Computed properties of Fe4CoPt3 (P4/mmm)

This crystal was built from Fe4CoNi3 (P4/mmm; itself made from NiFe by substitution) by replacing Ni by Pt.

We optimised the atoms and lattice with plane-wave PBEsol, keeping the symmetry. For comparison we relaxed it with the hybrid HSE06, the machine-learned potential PET-OMat-S and r2SCAN.

Computing times, on virtual CPUs of a shared Intel Xeon server
Method | k-points | One run
PBEsol | 16×16×3 | 3.2 min on 1 CPU
r2SCAN | 16×16×3 | 4.4 min on 1 CPU
HSE06 | 13×13×3 | 63 s on 16 CPUs
PET-OMat-S | n/a | under 1 s on 1 CPU
PBEsol+DMFT (w2dynamics) | 16×16×4 | not given
One run is the wall time to compute the 8-atom cell from scratch, at fixed geometry with those k-points, plus any analysis of its bands, orbitals and charges, which differs between methods. DMFT's k-points and times are for primitive cells, which can have fewer atoms, and one run covers its bands and all the iterations of its loop.

HSE06 tends to make a metal's bands too wide and its moments too large, so a GGA is often nearer to measurement. The density of states is a broadened average over interpolated bands, and can be 20% or more from the value at the Fermi level itself. Bulk Fe4CoPt3 was computed with parallel spins. At its relaxed geometry under PBEsol, the lower of two antiparallel starts ends within 15 meV per magnetic atom, so the true order is left open.

The crystal is tetragonal (P4/mmm). Its primitive cell in JSON:
{"lattice_angstrom": [[2.6967, 0.0, 0.0], [0.0, 2.6967, 0.0], [0.0, 0.0, 14.1042]], "species": ["Fe", "Fe", "Fe", "Fe", "Co", "Pt", "Pt", "Pt"], "fractional": [[0.0, 0.0, 0.6063], [0.0, 0.0, 0.869], [0.0, 0.0, 0.131], [0.0, 0.0, 0.3937], [0.5, 0.5, 0.5], [0.5, 0.5, 0.737], [0.5, 0.5, 0.0], [0.5, 0.5, 0.263]]}

Property | PBEsol | HSE06 | PET-OMat-S | r2SCAN
Formation energy (eV/atom) | −0.135 | −0.487 | −0.171 | −0.287
Spin moment per atom (μB) | 1.75 | 2.05 | n/a | 1.94
Volume per atom (Å³) | 12.82 | 13.68 | 13.37 | 13.30
Bulk modulus (GPa) | n/a | n/a | 197 | n/a
Density of states at E_F (states/eV per atom) | 0.79 | 0.37 | n/a | 0.54

It has no band gap in PBEsol, and the states at the Fermi level are mainly Fe d. It has none in HSE06 either. Dynamical mean-field theory (PBEsol+DMFT in w2dynamics; U = 7.3 eV and J = 0.88 eV on Co d; U = 6.6 eV and J = 0.82 eV on Fe d) describes the paramagnet at 600 K. Such results depend on U and J. The paramagnet is a bad metal, in which d electrons of Fe scatter too strongly to form quasiparticles, so it has no mass enhancement. It has unscreened d moments of up to 2.6 μB.

At 0 K, PET-OMat-S finds no imaginary vibration at the zone centre.